Tetragonal Hf4NiSi from first principles

The starting structure is a calculated one from the Alexandria database (agm005878086).

How was it computed?
The geometry is from r2SCAN (our DFT code, 500 eV cutoff) under symmetry constraints. Values from PBEsol (our DFT code) follow a separate relaxation.

Computing times, on virtual CPUs of a shared AMD EPYC server
Method | k-points | One run
r2SCAN (our DFT code) | 8×8×8 | 72 s on 1 CPU
PBEsol (our DFT code) | 8×8×8 | 46 s on 1 CPU
MS-PBEl (VASP) | 8×8×8 | not given
SCAN (VASP) | 8×8×8 | not given
N12-SX (VASP) | 6×6×6 | not given
HSE06 (our DFT code) | 7×7×7 | 1.7 min on 6 CPUs
PBEsol+DMFT (w2dynamics) | 10×10×10 | not given
One run is the wall time to compute the 6-atom cell from scratch, at fixed geometry with those k-points, plus any analysis of its bands, orbitals and charges, which differs between methods. N12-SX (VASP) takes its exact exchange from every second k-point along each axis. DMFT's k-points and times are for primitive cells, which can have fewer atoms, and one run covers its bands and all the iterations of its loop.

The properties listed below are for a state with no moment on Ni. The plasma energy is the unscreened one, from the bands' slopes on the Fermi surface, which was sampled on a fine grid of its own, and not on the k-mesh. It is not the plasmon's energy, which is shifted by transitions between bands. Among metals that have been measured, Drude fits to optical data mostly come within 10% of such values for simple and noble metals. They are up to about 40% lower for transition metals and their compounds, and lower still for strongly correlated ones. The mean over directions is a root mean square. Spin-orbit coupling can matter with Hf: in tests on metals with 5d elements, it lowered the plasma energy by 5% typically and 17% at most. The resistivity is only the part that phonons cause in a perfect, ordered crystal, by the Boltzmann equation with harmonic phonons and no thermal expansion. In tests, half of 74 compounds measured 1.1 to 2 times r2SCAN's value, or 1.2 to 2.1 times PBEsol's, in part from their defects. A quarter measured more, carbides often several times as much, and a few about a third less than was computed. Spin-orbit coupling is left out, and can matter with Hf: in tests with Ta, W, Re, Ir and Pt, leaving it out put the resistivity 4 to 36% low. With a mean free path under about 3 nm a real metal's resistivity begins to saturate. That is left out, and may be why PBEsol puts titanium's and vanadium's about 25% high. Vanadium's is 60% high in r2SCAN, which makes its coupling too strong. The mean over directions is the inverse of the mean conductivity, and is near a polycrystal's value.

Where are the atoms?
The crystal is tetragonal (I422). Its primitive cell in extended XYZ format, in Å:
6
Lattice="-3.213 3.213 2.6504 3.213 -3.213 2.6504 3.213 3.213 -2.6504" pbc="T T T"
Si 0 0 2.65
Ni 0 0 0
Hf 1.034 4.247 1.325
Hf 2.179 1.034 1.325
Hf -1.034 2.179 1.325
Hf 4.247 -1.034 1.325

What does the calculation predict?
Property | Method and value
Formation energy (eV/atom) | r2SCAN gives −0.508, PBEsol gives −0.528
Volume per atom (Å³) | r2SCAN gives 18.24, PBEsol gives 17.81
Resistivity from phonons at 300 K (mean over directions), in μΩ cm | r2SCAN gives 105, PBEsol gives 100
Drude plasma energy (mean over directions), in eV | r2SCAN gives 3.08, PBEsol gives 3.05

It has no band gap in r2SCAN. It has none in N12-SX or HSE06 either. Dynamical mean-field theory (PBEsol+DMFT in w2dynamics; U = 8.5 eV and J = 0.93 eV on Ni d) describes the paramagnet at 600 K. Such results depend on U and J. The paramagnet is a Fermi liquid. It has a mass enhancement of 1.0 and no large unscreened d moment.

What is known of its stability?
At 0 K, r2SCAN finds no imaginary vibration in a supercell of 48 atoms.